Trigonal Y2HgP2Br2 from first principles

Y2HgP2Br2 was derived from Y2CdP2Br2 (R3m; itself made from Y2CdS4 by substitution) by replacing Cd by Hg.

Method
VASP relaxed the cell in r2SCAN, with PBE PAW potentials (P, Br, Y_sv, Hg), a 450 eV cutoff, Gaussian smearing of 0.1 eV. That geometry also served for AM05 (VASP). A copy was also relaxed with PBE (GPAW) and the machine-learned potential PET-OMat-S.

Computing times, on virtual CPUs of a shared server
Method | k-points | One run
r2SCAN (VASP) | 5×5×5 | not given
r2SCAN (GPAW) | 5×5×5 | 22 min on 8 CPUs
PBE (GPAW) | 5×5×5 | 3.4 min on 8 CPUs
TPSS (VASP) | 5×5×5 | not given
PET-OMat-S | n/a | under 1 s on 1 CPU
One run is the wall time to compute the 14-atom cell from scratch, at fixed geometry with those k-points, plus any analysis of its bands, orbitals and charges, which differs between methods.

A machine-learned potential finds that this structure, once disturbed, distorts and gains at least 63 meV per atom. The density of states is a broadened average over interpolated bands, and can be 20% or more from the value at the Fermi level itself. The orbitals' densities at the program's own Fermi level add up to more than the r2SCAN density of states. Two such values in three are over 10% too low, and some by half. The formation energy's elemental references include the Br2 molecule and orthorhombic P.

Structure
The crystal is trigonal, R3m (No. 160, hexagonal axes), with a = 8.253 Å, c = 21.167 Å. Its sites are P 3a (0, 0, 0.8581), 9b (0.1781, 0.3561, 0.2116); Br 9b (0.3509, 0.1755, 0.0492), 3a (0, 0, 0.3845); Y 9b (0.0161, 0.5081, 0.1414), 3a (0, 0, 0.6189); Hg 3a (0, 0, 0.2129), 3a (0, 0, 0.9691).

Properties
Method | Formation energy (eV/atom) | Volume per atom (Å³) | Density of states within 0.4 eV of E_F (states/eV per atom)
r2SCAN | −1.297 | 29.73 | 0.11
PBE | −1.134 | 30.31 | 0.16
PET-OMat-S | −1.128 | 30.35 | n/a
AM05 | n/a | n/a | 0.17

It has no band gap in r2SCAN. Local-orbital LDA in the program CP2K disagrees on the volume per atom, giving 27.55 Å³.

Stability
At 0 K, PET-OMat-S finds a vibration that is very soft or unstable.